Relaxed structures: GaAlN2

Biaxial strain was applied to GaAlN2 in the (0001) plane. Positive strain is tensile. The atoms and the rest of the lattice relaxed, so that the only stress is the imposed one.

GaAlN2 (P3m1), -2% biaxial strain in the (0001) plane, relaxed in PBE:
{"group": "P3m1", "cell": {"a": 3.11, "c": 10.375}, "sites": [["Al", "1a", 0, 0, 0.7534], ["Al", "1c", "2/3", "1/3", 0.9964], ["Ga", "1a", 0, 0, 0.2475], ["Ga", "1c", "2/3", "1/3", 0.5042], ["N", "1a", 0, 0, 0.4372], ["N", "1a", 0, 0, 0.937], ["N", "1c", "2/3", "1/3", 0.1797], ["N", "1c", "2/3", "1/3", 0.6947]]}

GaAlN2 (P3m1), -1% biaxial strain in the (0001) plane, relaxed in PBE:
{"group": "P3m1", "cell": {"a": 3.141, "c": 10.326}, "sites": [["Al", "1a", 0, 0, 0.7528], ["Al", "1c", "2/3", "1/3", 0.9958], ["Ga", "1a", 0, 0, 0.2467], ["Ga", "1c", "2/3", "1/3", 0.5034], ["N", "1a", 0, 0, 0.4379], ["N", "1a", 0, 0, 0.9376], ["N", "1c", "2/3", "1/3", 0.1804], ["N", "1c", "2/3", "1/3", 0.6954]]}

GaAlN2 (P3m1), +1% biaxial strain in the (0001) plane, relaxed in PBE:
{"group": "P3m1", "cell": {"a": 3.205, "c": 10.226}, "sites": [["Al", "1a", 0, 0, 0.7518], ["Al", "1c", "2/3", "1/3", 0.9946], ["Ga", "1a", 0, 0, 0.2453], ["Ga", "1c", "2/3", "1/3", 0.5021], ["N", "1a", 0, 0, 0.4392], ["N", "1a", 0, 0, 0.9387], ["N", "1c", "2/3", "1/3", 0.1816], ["N", "1c", "2/3", "1/3", 0.6966]]}

GaAlN2 (P3m1), +2% biaxial strain in the (0001) plane, relaxed in PBE:
{"group": "P3m1", "cell": {"a": 3.237, "c": 10.174}, "sites": [["Al", "1a", 0, 0, 0.7514], ["Al", "1c", "2/3", "1/3", 0.9941], ["Ga", "1a", 0, 0, 0.2446], ["Ga", "1c", "2/3", "1/3", 0.5015], ["N", "1a", 0, 0, 0.4398], ["N", "1a", 0, 0, 0.9392], ["N", "1c", "2/3", "1/3", 0.1822], ["N", "1c", "2/3", "1/3", 0.6973]]}

GaAlN2 (P3m1), +2% biaxial strain in the (0001) plane, other dimensions held, relaxed in PBE:
{"group": "P3m1", "cell": {"a": 3.237, "c": 10.276}, "sites": [["Al", "1a", 0, 0, 0.7518], ["Al", "1c", "2/3", "1/3", 0.9946], ["Ga", "1a", 0, 0, 0.2451], ["Ga", "1c", "2/3", "1/3", 0.5019], ["N", "1a", 0, 0, 0.4394], ["N", "1a", 0, 0, 0.9388], ["N", "1c", "2/3", "1/3", 0.1817], ["N", "1c", "2/3", "1/3", 0.6968]]}
